Relaxed structures: YAg7Al5

One point defect at a time was put into YAg7Al5: Ag-on-Al antisite (site 1 of 3); Ag-on-Al antisite (site 2 of 3). The perfect cell has 26 atoms. Its lattice was held, and the atoms relaxed.

A neutral Ag-on-Al antisite (site 1 of 3) in YAg7Al5 (C2), 26-atom cell, relaxed in r2SCAN:
26
Lattice="2.685 4.6345 -4.5683 2.685 4.6345 4.5683 8.0206 -4.6147 4.5683" pbc="T T T"
Al 1.344 2.32 -2.266
Ag 2.798 4.62 -1.463
Ag 5.343 3.199 -0.05
Ag 5.38 6.08 -0.05
Y 5.364 0.014 0.003
Ag 2.675 1.917 0.037
Ag 8.035 2.022 0.026
Ag 8.062 4.643 1.412
Al 2.676 0.005 2.012
Ag 8.029 0.015 2.034
Al 6.688 -2.301 2.313
Al 6.694 2.324 2.303
Al 9.37 2.331 2.313
Al 4.026 2.368 2.281
Al 6.696 6.911 2.281
Al 9.387 6.92 2.295
Ag 5.361 4.639 2.525
Ag 10.714 4.649 2.603
Ag 5.24 0.024 3.105
Ag 8.03 -1.448 4.587
Ag 8.028 1.478 4.587
Ag 10.709 2.642 4.594
Ag 5.363 2.727 4.606
Y 13.38 4.65 4.572
Ag 10.681 0.021 5.98
Al 9.357 -2.256 6.863

A neutral Ag-on-Al antisite (site 1 of 3) in YAg7Al5 (C2), 26-atom cell, relaxed in PBEsol:
26
Lattice="2.6678 4.6082 -4.5299 2.6678 4.6082 4.5299 7.962 -4.5844 4.5299" pbc="T T T"
Ag 2.785 4.596 -1.45
Y 5.333 0.017 -0.001
Ag 2.656 1.914 0.041
Ag 7.977 2.013 0.025
Ag 5.304 3.189 -0.047
Ag 5.346 6.04 -0.047
Ag 8.006 4.611 1.391
Al 2.657 0.006 1.989
Ag 7.972 0.018 2.008
Al 6.638 -2.282 2.292
Al 9.298 -2.275 2.286
Al 6.647 2.311 2.286
Al 9.306 2.317 2.292
Al 3.997 2.369 2.266
Al 6.653 6.86 2.266
Al 9.321 6.869 2.276
Ag 5.325 4.614 2.515
Ag 10.64 4.626 2.586
Ag 5.198 0.024 3.08
Ag 7.968 -1.426 4.547
Ag 7.976 1.461 4.547
Y 13.28 4.627 4.529
Ag 10.636 2.631 4.555
Ag 5.326 2.706 4.571
Ag 10.607 0.033 5.921
Al 9.292 -2.225 6.806

A neutral Ag-on-Al antisite (site 2 of 3) in YAg7Al5 (C2), 26-atom cell, relaxed in r2SCAN:
26
Lattice="2.685 4.6345 -4.5683 2.685 4.6345 4.5683 8.0206 -4.6147 4.5683" pbc="T T T"
Al 6.706 2.315 -2.265
Ag 4.021 6.882 -2.243
Y 5.361 0.016 0.005
Ag 2.729 1.896 0.005
Ag 5.358 3.191 -0.043
Ag 5.469 6.05 0.024
Ag 8.045 1.937 0.066
Ag 8.032 4.653 1.392
Al 2.655 0.014 2.05
Al 8.024 0.029 2.048
Al 6.678 -2.329 2.321
Al 3.994 2.377 2.296
Al 6.695 2.372 2.304
Al 9.426 2.377 2.306
Al 4.026 6.891 2.295
Al 6.706 6.922 2.304
Ag 5.356 4.622 2.537
Ag 10.691 4.684 2.537
Ag 10.593 -0.065 3.095
Ag 5.34 0.023 3.084
Ag 8.01 -1.395 4.508
Ag 8.051 1.467 4.528
Ag 5.379 2.739 4.62
Ag 10.678 2.789 4.667
Ag 10.714 0.048 5.941
Y 10.695 0.011 9.123

A neutral Ag-on-Al antisite (site 2 of 3) in YAg7Al5 (C2), 26-atom cell, relaxed in PBEsol:
26
Lattice="2.6678 4.6082 -4.5299 2.6678 4.6082 4.5299 7.962 -4.5844 4.5299" pbc="T T T"
Al 6.659 2.295 -2.243
Ag 3.996 6.844 -2.222
Y 5.324 0.018 -0.003
Ag 2.711 1.895 0.006
Ag 5.32 3.179 -0.04
Ag 5.428 6.009 0.028
Ag 7.989 1.938 0.069
Ag 7.982 4.628 1.368
Al 2.628 0.018 2.029
Al 7.966 0.034 2.027
Al 6.632 -2.32 2.304
Al 3.957 2.378 2.283
Al 6.649 2.37 2.288
Al 9.369 2.375 2.286
Al 3.999 6.838 2.278
Al 6.663 6.869 2.287
Ag 5.321 4.595 2.525
Ag 10.622 4.662 2.525
Ag 10.519 -0.062 3.062
Ag 5.297 0.027 3.055
Ag 7.961 -1.377 4.471
Ag 7.995 1.457 4.489
Ag 5.34 2.722 4.585
Ag 10.606 2.771 4.632
Ag 10.634 0.048 5.878
Y 10.616 0.017 9.035
